Relaxed structures: Ge3N4

The crystal structure of Ge3N4 was changed from P63/m to Fd-3m or I-43d. The composition was held, and the atoms and the lattice relaxed within each structure's symmetry.

Ge3N4 (P63/m), relaxed in r2SCAN (VASP):
{"group": "P6_3/m", "cell": {"a": 8.051, "c": 3.083}, "sites": [["Ge", "6h", 0.1711, 0.4063, 0.25], ["N", "2c", "1/3", "2/3", 0.25], ["N", "6h", 0.0275, 0.3305, 0.75]]}
